Computed properties of CrGaS2I2 (Pmm2)

This crystal was modelled from CrGaS2Br2 (Pmm2; itself made from CrSBr by substitution) by replacing Br by I.

How was it computed?
Structure relaxed by rev-vdW-DF2 in the program VASP. Also run on that structure: the hybrid HSEsol (VASP), r2SCAN (GPAW) and LDA (GPAW).

Computing times, on virtual CPUs of a shared server
Method | k-points | One run
rev-vdW-DF2 (VASP) | 7×5×3 | not given
LDA (GPAW) | 7×5×3 | 92 s on 2 CPUs
r2SCAN (GPAW) | 7×5×3 | 2 min on 6 CPUs
HSEsol (VASP) | 4×3×2 | not given
One run is the wall time to compute the 6-atom cell from scratch, at fixed geometry with those k-points, plus any analysis of its bands, orbitals and charges, which differs between methods.

Spin-orbit coupling is left out of the properties listed below, though the crystal holds I. The formation energy's elemental references include the I2 molecule and the S8 molecule. The spins were started parallel, and another order may lie lower.

Where are the atoms?
The crystal is orthorhombic (Pmm2). Its primitive cell in JSON:
{"lattice_angstrom": [[3.7268, 0.0, 0.0], [0.0, 4.7659, 0.0], [0.0, 0.0, 8.8633]], "species": ["S", "S", "Cr", "Ga", "I", "I"], "fractional": [[0.5, 0.5, 0.9423], [0.0, 0.0, 0.0686], [0.0, 0.5, 0.1156], [0.5, 0.0, 0.8833], [0.0, 0.0, 0.6534], [0.5, 0.5, 0.3368]]}

Cr has 2 I at 2.71 and 4 S at 2.41 to 2.42 Å; Ga has 2 I at 2.76 and 4 S at 2.44 to 2.48 Å.

What does the calculation predict?
Method | Band gap (eV) | Formation energy (eV/atom) | Spin moment per atom (μB) | Volume per atom (Å³)
rev-vdW-DF2 | 0.42 | −0.701 | 0.50 | 26.24
HSEsol | 1.28 | n/a | 0.50 | n/a
r2SCAN | 0.87 | n/a | 0.50 | n/a
LDA | 0.28 | n/a | 0.50 | n/a

In rev-vdW-DF2 the valence edge is mainly Cr d, S p and I p; the conduction edge is mainly Cr d.